Magnetic moments of CoAu2F8 (P21/c)

The starting structure is that of MgAu2F8 (P21/c), with Mg replaced by Co.

VASP relaxed the atoms and the lattice in PBE+U, with PBE PAW potentials (F, Co, Au), a 520 eV cutoff, Gaussian smearing of 0.05 eV, U = 3.32 eV on Co d and 4×4×2 k-points along the computed cell's own vectors. r2SCAN was run once at that geometry, with no U, from the same starting spins. The spins are collinear and spin–orbit coupling is left out, so no moment has an orbital part. An atom's moment is the part within a sphere round it, so the atoms' moments needn't add up to the cell's. In a test, such moments on V to Ni lay typically 0.2 to 0.4 μB from measured ordered moments. In a test, a search of spin orders like the one below ended with antiparallel spins for three in four known antiferromagnets, and with parallel ones for seven in eight ferromagnets.

Computing times, on virtual CPUs of a shared Intel Xeon server
Method | k-points | Work | Runs | Total CPU time
PBE+U (VASP) | 4×4×2 | 1 cell of 22 atoms, relaxed | 6 | 13 h
r2SCAN (VASP) | 4×4×2 | 1 cell of 22 atoms, fixed geometry | 1 | 2 h
A total includes any relaxation, mostly from another method's geometry, and further runs for band edges, spin states, other properties or references, whose cells and meshes can differ.

The PBE+U formation energy is against the pure elements, each relaxed by the same method but with no U on Co. It includes the fitted corrections of Wang et al. (2021) that the Materials Project uses: −0.462 eV for each F and −1.638 eV for each Co. In a test on known compounds, such values lay typically 0.05 eV per atom from measured enthalpies, and over 0.18 in one case of ten. It doesn't show whether the crystal is stable against other compounds.

Net spin moment of the 22-atom cell: PBE+U gives 0.00 μB, r2SCAN gives 0.00 μB
Formation energy: PBE+U gives −1.675 eV/atom
Volume: PBE+U gives 15.46 Å³ per atom

In PBE+U the state given has antiparallel spins that cancel, and a gap at the computed k-points. Its spins started with sizes of 4 μB on Co. The crystal was first relaxed from a start with parallel spins, and one other pattern of signs was then tried at that geometry. That lay 3 meV per atom of Co below the first state, so it was relaxed in its turn and is the one given. The first had parallel spins, with a net moment of 6.00 μB for this cell. So small a difference leaves the true order open. The relaxation kept the symmetry of the atoms and their starting spins. Any distortions of under 0.02 Å were then averaged out.

The crystal is monoclinic (P21/c). Its 22-atom cell in extended XYZ format, in Å:
22
Lattice="5.6182 0 -0.0478 0 5.825 0 -3.7158 0 10.4267" pbc="T T T"
F -0.609 3.691 8.502
F 0.654 0.779 7.091
F 2.512 2.134 1.877
F 1.249 5.046 3.288
F 4.569 3.986 0.225
F -0.809 1.073 4.94
F 1.704 4.489 0.579
F 2.056 1.576 4.587
F 0.198 1.336 9.8
F -0.154 4.249 5.792
F 4.19 4.536 2.888
F -0.429 1.623 2.277
F -2.287 1.289 7.491
F 2.332 4.202 8.101
F 2.711 4.752 5.439
F -2.667 1.839 10.153
Co 2.809 2.912 -0.024
Co 0.951 0 5.189
Au -1.746 4.24 6.991
Au 1.79 1.328 8.601
Au 3.648 1.585 3.388
Au 0.112 4.497 1.777

Spin moments in μB, in the same order of atoms:
PBE+U: 0.02 −0.02 0.02 −0.02 0.02 −0.02 0.03 −0.03 0.03 −0.03 0.00 0.00 0.00 0.00 −0.02 0.02 2.78 −2.78 0.00 0.00 0.00 0.00
r2SCAN: 0.02 −0.02 0.02 −0.02 0.02 −0.02 0.04 −0.04 0.04 −0.04 0.00 0.00 0.00 0.00 −0.02 0.02 2.77 −2.77 0.01 −0.01 0.01 −0.01